Mg2Au4Sn (C2/m)

The starting structure is a calculated one from the Alexandria database (agm006031389).

Our DFT code relaxed the cell in r2SCAN, with our DFT code's soft PAW datasets, plane waves to 500 eV, Gaussian smearing of 0.1 eV. That geometry also served for the hybrid HISS (our DFT code). A copy was also relaxed with PBEsol (our DFT code) and the machine-learned potential MACE-MPA-0.

Computing times, on virtual CPUs of a shared AMD EPYC server
Method | k-points | One run
r2SCAN (our DFT code) | 8×8×2 | 2.3 min on 1 CPU
r2SCAN (VASP) | 8×8×2 | not given
PBEsol (our DFT code) | 8×8×2 | 90 s on 1 CPU
r2SCAN+D3(BJ) (our DFT code) | 8×8×2 | 2.3 min on 2 CPUs
HSE06 (our DFT code) | 8×8×2 | 87 s on 8 CPUs
HISS (our DFT code) | 8×8×2 | 2.2 min on 8 CPUs
MACE-MPA-0 | n/a | under 1 s on 1 CPU
One run is the wall time to compute the 14-atom cell from scratch, at fixed geometry with those k-points, plus any analysis of its bands, orbitals and charges, which differs between methods.

HISS tends to make a metal's bands too wide and its moments too large, so a GGA is often nearer to measurement. HISS is a doubly range-separated hybrid on PBE, with exact exchange only at middle range. The density of states is a broadened average over interpolated bands, and can be 20% or more from the value at the Fermi level itself.

Method | Formation energy (eV/atom) | Volume per atom (Å³) | Density of states within 0.4 eV of E_F (states/eV per atom) | Highest phonon at Γ (cm⁻¹)
r2SCAN | −0.362 | 18.53 | 0.25 | n/a
PBEsol | −0.394 | 18.16 | 0.27 | 242
MACE-MPA-0 | −0.380 | 19.03 | n/a | 230
HISS | n/a | n/a | 0.21 | n/a

It has no band gap in r2SCAN. It has none in HSE06 or HISS either. With 10×10×3 k-points in place of 8×8×2, r2SCAN gives a density of states within 0.4 eV of E_F of 0.27 states/eV per atom.

At 0 K, PBEsol finds almost no stiffness against one strain.

The crystal is monoclinic (C2/m). Its primitive cell in POSCAR format:
Mg2Au4Sn
1.0
4.0628 -2.3177 -0.2189
4.0628 2.3177 -0.2189
-4.4178 0 14.0154
Mg Sn Au
4 2 8
Direct
0.2843 0.2843 0.4257
0.7157 0.7157 0.5743
0.4222 0.4222 0.1274
0.5778 0.5778 0.8726
0.1409 0.1409 0.7149
0.8591 0.8591 0.2851
0 0 0
0 0 0.5
0.1429 0.1429 0.2099
0.8571 0.8571 0.7901
0.2811 0.2811 0.9258
0.7189 0.7189 0.0742
0.4175 0.4175 0.6273
0.5825 0.5825 0.3727